Crystal record: Ti6HfCN6 (R3m)

The starting structure is that of TiN (Fm-3m), with 1/7 of the Ti replaced by Hf and 1/7 of the N replaced by C in one ordered arrangement.

How was it computed?
r2SCAN: meta-GGA DFT (our DFT code), gave the structure
PBEsol: plane-wave DFT (our DFT code), relaxed for itself
PET-OMat-S: machine-learned potential, relaxed for itself
HSE06: hybrid DFT (our DFT code), relaxed for itself

Computing times, on virtual CPUs of a shared AMD EPYC server
Method | k-points | One run
r2SCAN (our DFT code) | 11×11×11 | 2.1 min on 2 CPUs
r2SCAN (VASP) | 11×11×11 | not given
PBEsol (our DFT code) | 11×11×11 | 2.1 min on 1 CPU
MS1 (VASP) | 11×11×11 | not given
SCAN (VASP) | 11×11×11 | not given
HSE06 (our DFT code) | 10×10×10 | 78 s on 16 CPUs
HSE03 (our DFT code) | 10×10×10 | 73 s on 16 CPUs
PET-OMat-S | n/a | under 1 s on 1 CPU
PBEsol+DMFT (w2dynamics) | 12×12×12 | not given
One run is the wall time to compute the 14-atom cell from scratch, at fixed geometry with those k-points, plus any analysis of its bands, orbitals and charges, which differs between methods. DMFT's k-points and times are for primitive cells, which can have fewer atoms, and one run covers its bands and all the iterations of its loop.

The formation energy's elemental references include diamond-cubic C. HSE06 tends to make a metal's bands too wide and its moments too large, so a GGA is often nearer to measurement. The density of states is a broadened average over interpolated bands, and can be 20% or more from the value at the Fermi level itself.

Where are the atoms?
The crystal is trigonal, R3m (No. 160, hexagonal axes), with a = 3.042 Å, c = 51.901 Å. Its sites are C 3a (0, 0, 0.0691); N 3a (0, 0, 0.3546), 3a (0, 0, 0.7886), 3a (0, 0, 0.5020), 3a (0, 0, 0.2153), 3a (0, 0, 0.9284), 3a (0, 0, 0.6417); Ti 3a (0, 0, 0.9983), 3a (0, 0, 0.7124), 3a (0, 0, 0.1458), 3a (0, 0, 0.8584), 3a (0, 0, 0.5719), 3a (0, 0, 0.2851); Hf 3a (0, 0, 0.4285).

What does the calculation predict?
Property | r2SCAN | PBEsol | PET-OMat-S | HSE06
Formation energy (eV/atom) | −1.807 | −1.768 | −1.653 | −1.703
Bulk modulus (GPa) | n/a | 289 | 263 | n/a
Density of states within 0.4 eV of E_F (states/eV per atom) | 0.38 | 0.38 | n/a | 0.30
Shear modulus (GPa) | n/a | 198 | 159 | n/a

What is known of its stability?
At 0 K, PBEsol finds no imaginary vibration at the zone centre.